Crystal record: Zr4CrGa3 (I4/mcm)

The starting structure is that of Zr4NbGa3 (I4/mcm), with Nb replaced by Cr.

Method
VASP relaxed the atoms and the lattice in PBE, with PBE PAW potentials (Cr_pv, Ga_d, Zr_sv), a 520 eV cutoff, Gaussian smearing of 0.1 eV and 6×6×6 k-points along the computed cell's own vectors. The spins are collinear and spin–orbit coupling is left out, so no moment has an orbital part. An atom's moment is the part within a sphere round it, so the atoms' moments needn't add up to the cell's. In a test, such moments on V to Ni lay typically 0.2 to 0.4 μB from measured ordered moments. In a test, a search of spin orders like the one below ended with antiparallel spins for three in four known antiferromagnets, and with parallel ones for seven in eight ferromagnets.

Computing times, on virtual CPUs of a shared Intel Xeon server
Method | k-points | Work | Runs | Total CPU time
PBE (VASP) | 6×6×6 | 1 cell of 16 atoms, relaxed | 7 | 11 h
A total includes any relaxation, mostly from another method's geometry, and further runs for band edges, spin states, other properties or references, whose cells and meshes can differ.

The PBE formation energy is against the pure elements, each relaxed by the same method, and has no fitted corrections. In a test on known compounds, such values lay typically 0.05 eV per atom from measured enthalpies, and over 0.18 in one case of ten. It doesn't show whether the crystal is stable against other compounds.

Structure
The crystal is tetragonal (I4/mcm). Its 16-atom cell in POSCAR format:
Zr4CrGa3
1.0
-5.335 5.335 2.6427
5.335 -5.335 2.6427
5.335 5.335 -2.6427
Cr Ga Zr
2 6 8
Direct
0.75 0.25 0.5
0.25 0.75 0.5
0.1517 0.6517 0.8034
0.8483 0.3483 0.1966
0.6517 0.8483 0.5
0.3483 0.1517 0.5
0.75 0.75 0
0.25 0.25 0
0.083 0.2208 0.3038
0.917 0.7792 0.6962
0.583 0.2792 0.8622
0.417 0.7208 0.1378
0.7792 0.083 0.8622
0.2208 0.917 0.1378
0.7208 0.583 0.3038
0.2792 0.417 0.6962

Spin moments in μB, in the same order of atoms:
PBE: 2.68 −2.68 0.00 0.00 0.00 0.00 0.00 0.00 0.00 0.00 0.00 0.00 0.00 0.00 0.00 0.00

Results
Property | Method and value
Net spin moment of the 16-atom cell | PBE gives 0.00 μB
Formation energy | PBE gives −0.422 eV/atom
Volume | PBE gives 18.80 Å³ per atom

In PBE the state given has antiparallel spins that cancel, and no gap or one of under 0.1 eV. Its spins started with sizes of 3 μB on Cr. The crystal was first relaxed from a start with parallel spins, and one other pattern of signs was then tried at that geometry. That lay 213 meV per atom of Cr below the first state, so it was relaxed in its turn and is the one given. The first had parallel spins, with a net moment of 0.28 μB for this cell. An order that wasn't tried may lie lower. The relaxation kept the symmetry of the atoms and their starting spins. Any distortions of under 0.02 Å were then averaged out.